Relaxed structures: Hf2N

Films of Hf2N with (10-10) faces were cut to different thicknesses. Each has the bulk's composition, and bare surfaces. The in-plane lattice was held at the bulk's, and all atoms relaxed.

The (10-10) surface of Hf2N (P-3m1), 8.3 Å film, relaxed in r2SCAN:
9
Lattice="3.2248 0 0 0 5.1622 0 0 0 20.4066" pbc="T T F"
Hf 0 1.242 6.672
N 1.612 0.078 7.369
Hf 0 3.894 8.315
Hf 1.612 1.303 9.322
N 0 0 10.203
Hf 1.612 3.859 11.085
Hf 0 1.269 12.091
N 1.612 5.084 13.037
Hf 0 3.921 13.734

The (10-10) surface of Hf2N (P-3m1), 8.3 Å film, relaxed in PBEsol:
9
Lattice="3.2072 0 0 0 5.124 0 0 0 20.4066" pbc="T T F"
Hf 0 1.245 6.698
N 1.604 0.065 7.387
Hf 0 3.892 8.321
Hf 1.604 1.289 9.321
N 0 0 10.203
Hf 1.604 3.835 11.086
Hf 0 1.232 12.086
N 1.604 5.059 13.02
Hf 0 3.878 13.709

The (10-10) surface of Hf2N (P-3m1), 11.1 Å film, relaxed in r2SCAN:
12
Lattice="3.2248 0 0 0 5.1622 0 0 0 23.1841" pbc="T T F"
Hf 0 1.23 6.679
N 1.612 0.063 7.351
Hf 0 3.897 8.32
Hf 1.612 1.319 9.295
N 0 0.002 10.199
Hf 1.612 3.893 11.103
Hf 0 1.27 12.081
N 1.612 5.16 12.985
Hf 0 3.843 13.889
Hf 1.612 1.265 14.864
N 0 5.099 15.833
Hf 1.612 3.932 16.505

The (10-10) surface of Hf2N (P-3m1), 11.1 Å film, relaxed in PBEsol:
12
Lattice="3.2072 0 0 0 5.124 0 0 0 23.1841" pbc="T T F"
Hf 0 1.245 6.714
N 1.604 0.057 7.378
Hf 0 3.892 8.325
Hf 1.604 1.305 9.307
N 0 0.01 10.208
Hf 1.604 3.874 11.106
Hf 0 1.25 12.078
N 1.604 5.114 12.977
Hf 0 3.819 13.877
Hf 1.604 1.232 14.859
N 0 5.067 15.806
Hf 1.604 3.879 16.47

The (10-10) surface of Hf2N (P-3m1), 13.9 Å film, relaxed in r2SCAN:
15
Lattice="3.2248 0 0 0 5.1622 0 0 0 25.9615" pbc="T T F"
Hf 0 1.233 6.67
N 1.612 0.068 7.341
Hf 0 3.898 8.312
Hf 1.612 1.316 9.286
N 0 0.003 10.193
Hf 1.612 3.903 11.1
Hf 0 1.292 12.062
N 1.612 0 12.981
Hf 0 3.87 13.9
Hf 1.612 1.259 14.862
N 0 5.159 15.768
Hf 1.612 3.846 16.676
Hf 0 1.264 17.65
N 1.612 5.095 18.62
Hf 0 3.929 19.292

The (10-10) surface of Hf2N (P-3m1), 13.9 Å film, relaxed in PBEsol:
15
Lattice="3.2072 0 0 0 5.124 0 0 0 25.9615" pbc="T T F"
Hf 0 1.246 6.714
N 1.604 0.059 7.375
Hf 0 3.896 8.329
Hf 1.604 1.304 9.304
N 0 0.01 10.207
Hf 1.604 3.884 11.113
Hf 0 1.272 12.068
N 1.604 0 12.981
Hf 0 3.852 13.894
Hf 1.604 1.24 14.848
N 0 5.114 15.754
Hf 1.604 3.82 16.657
Hf 0 1.228 17.632
N 1.604 5.065 18.587
Hf 0 3.878 19.248

The (10-10) surface of Hf2N (P-3m1), 16.7 Å film, relaxed in r2SCAN:
18
Lattice="3.2248 0 0 0 5.1622 0 0 0 28.739" pbc="T T F"
Hf 0 1.23 6.664
N 1.612 0.063 7.329
Hf 0 3.898 8.305
Hf 1.612 1.315 9.275
N 0 0.003 10.185
Hf 1.612 3.904 11.093
Hf 0 1.29 12.048
N 1.612 0.005 12.975
Hf 0 3.884 13.898
Hf 1.612 1.278 14.841
N 0 5.158 15.764
Hf 1.612 3.872 16.691
Hf 0 1.258 17.646
N 1.612 5.159 18.554
Hf 0 3.847 19.464
Hf 1.612 1.264 20.434
N 0 5.099 21.41
Hf 1.612 3.932 22.075

The (10-10) surface of Hf2N (P-3m1), 16.7 Å film, relaxed in PBEsol:
18
Lattice="3.2072 0 0 0 5.124 0 0 0 28.739" pbc="T T F"
Hf 0 1.248 6.713
N 1.604 0.059 7.371
Hf 0 3.898 8.327
Hf 1.604 1.305 9.302
N 0 0.014 10.207
Hf 1.604 3.888 11.114
Hf 0 1.275 12.062
N 1.604 0.004 12.98
Hf 0 3.865 13.899
Hf 1.604 1.258 14.84
N 0 5.12 15.759
Hf 1.604 3.849 16.677
Hf 0 1.236 17.625
N 1.604 5.11 18.532
Hf 0 3.819 19.437
Hf 1.604 1.226 20.412
N 0 5.065 21.368
Hf 1.604 3.876 22.026
